Relaxed structures: BaHg

In BaHg, one Hg atom in 16 was replaced by Al, Zn or Cd. All runs used one cell of 32 atoms, in which the atoms and the lattice relaxed.

BaHg (Pm-3m), relaxed in PBE (Quantum ESPRESSO):
{"group": "Pm-3m", "cell": {"a": 4.21}, "sites": [["Ba", "1a", 0, 0, 0], ["Hg", "1b", 0.5, 0.5, 0.5]]}

BaHg (Pm-3m), relaxed in PBE+D3(BJ) (CP2K):
{"group": "Pm-3m", "cell": {"a": 4.167}, "sites": [["Ba", "1a", 0, 0, 0], ["Hg", "1b", 0.5, 0.5, 0.5]]}

Al substituting for Hg in BaHg (Pm-3m), 1 in 16, relaxed in PBE (Quantum ESPRESSO):
{"group": "Fm-3m", "cell": {"a": 16.825}, "sites": [["Al", "4b", 0, 0, 0.5], ["Ba", "32f", 0.1241, 0.1241, 0.3759], ["Ba", "32f", 0.1252, 0.1252, 0.1252], ["Hg", "4a", 0, 0, 0], ["Hg", "8c", 0.25, 0.25, 0.25], ["Hg", "24d", 0, 0.25, 0.25], ["Hg", "24e", 0, 0, 0.2512]]}

Zn substituting for Hg in BaHg (Pm-3m), 1 in 16, relaxed in PBE (Quantum ESPRESSO):
{"group": "Fm-3m", "cell": {"a": 16.814}, "sites": [["Ba", "32f", 0.1243, 0.1243, 0.3757], ["Ba", "32f", 0.1251, 0.1251, 0.1251], ["Hg", "4a", 0, 0, 0], ["Hg", "8c", 0.25, 0.25, 0.25], ["Hg", "24d", 0, 0.25, 0.25], ["Hg", "24e", 0, 0, 0.2505], ["Zn", "4b", 0, 0, 0.5]]}

Cd substituting for Hg in BaHg (Pm-3m), 1 in 16, relaxed in PBE (Quantum ESPRESSO):
{"group": "Fm-3m", "cell": {"a": 16.849}, "sites": [["Ba", "32f", 0.1247, 0.1247, 0.1247], ["Ba", "32f", 0.1258, 0.1258, 0.3742], ["Cd", "4b", 0, 0, 0.5], ["Hg", "4a", 0, 0, 0], ["Hg", "8c", 0.25, 0.25, 0.25], ["Hg", "24d", 0, 0.25, 0.25], ["Hg", "24e", 0, 0, 0.2518]]}

Cd substituting for Hg in BaHg (Pm-3m), 1 in 16, relaxed in PBE+D3(BJ) (CP2K):
{"group": "Fm-3m", "cell": {"a": 16.682}, "sites": [["Ba", "32f", 0.1246, 0.1246, 0.1246], ["Ba", "32f", 0.1259, 0.1259, 0.3741], ["Cd", "4b", 0, 0, 0.5], ["Hg", "4a", 0, 0, 0], ["Hg", "8c", 0.25, 0.25, 0.25], ["Hg", "24d", 0, 0.25, 0.25], ["Hg", "24e", 0, 0, 0.2523]]}
